Computed properties of Cu2HgSiO4 (Pmn21)

This crystal was derived from Cu2HgSiS4 (Pmn21) by replacing S by O.

VASP relaxed the cell in r2SCAN, with PBE PAW potentials (O, Si, Cu, Hg), a 520 eV cutoff, Gaussian smearing of 0.02 eV. That geometry also served for the hybrid HSE06 (VASP). A copy was also relaxed with the machine-learned potential SevenNet-l3i5 and SOGGA (VASP).

Computing times, on virtual CPUs of a shared Intel Xeon server
Method | k-points | One run
r2SCAN (VASP) | 4×5×5 | not given
r2SCAN (GPAW) | 4×5×5 | 18 min on 8 CPUs
SOGGA (VASP) | 4×5×5 | not given
mBJ (VASP) | 4×5×5 | not given
HSE06 (VASP) | 2×3×3 | not given
SevenNet-l3i5 | n/a | 1.4 s on 1 CPU
One run is the wall time to compute the 16-atom cell from scratch, at fixed geometry with those k-points, plus any analysis of its bands, orbitals and charges, which differs between methods.

Spin-orbit coupling is left out of the properties listed below, though the crystal holds Hg. SOGGA is a GGA for solids, which keeps the gradient expansion to second order. SOGGA typically makes a semiconductor's gap 1.2 eV too narrow.

The crystal is orthorhombic (Pmn21). Its primitive cell in extended XYZ format, in Å:
16
Lattice="6.4877 0 0 0 5.1742 0 0 0 5.7202" pbc="T T T"
Si 0 1.576 5.642
Si 3.244 3.598 2.782
O 0 3.21 5.468
O 3.244 1.964 2.608
O 0 1.154 1.485
O 3.244 4.02 4.345
O 1.329 0.9 4.927
O 1.914 4.275 2.067
O 5.158 0.9 4.927
O 4.573 4.275 2.067
Cu 1.932 4.152 0.081
Cu 1.312 1.022 2.941
Cu 4.556 4.152 0.081
Cu 5.175 1.022 2.941
Hg 0 3.395 3.035
Hg 3.244 1.78 0.175

Si has 4 O at 1.62 to 1.65 Å.

At 0 K, SevenNet-l3i5 finds no imaginary vibration in a supercell of 32 atoms.

Property | Method and value
Band gap (eV) | r2SCAN gives 0.00, HSE06 gives 0.23, SOGGA gives 0.00
Formation energy (eV/atom) | r2SCAN gives −1.344, SevenNet-l3i5 gives −1.157, SOGGA gives −1.202
Volume per atom (Å³) | r2SCAN gives 12.00, SevenNet-l3i5 gives 12.60, SOGGA gives 11.71
Bulk modulus (GPa) | SevenNet-l3i5 gives 97

It has no band gap in r2SCAN.